Relaxed structures: Si2CGe

In Si2CGe, every Si atom was replaced by Sn or Pb. Each began in the structure of Si2CGe, and the atoms and the lattice relaxed within its symmetry.

Sn2CGe (R3m), relaxed in PBEsol (GPAW):
{"group": "R3m", "cell": {"a": 3.899, "c": 19.845}, "sites": [["C", "3a", 0, 0, 0.5], ["Ge", "3a", 0, 0, 0.0032], ["Sn", "3a", 0, 0, 0.1362], ["Sn", "3a", 0, 0, 0.6107]]}

Pb2CGe (R3m), relaxed in PBEsol (GPAW):
{"group": "R3m", "cell": {"a": 4.043, "c": 20.853}, "sites": [["C", "3a", 0, 0, 0.5004], ["Ge", "3a", 0, 0, 0.0037], ["Pb", "3a", 0, 0, 0.1362], ["Pb", "3a", 0, 0, 0.6097]]}
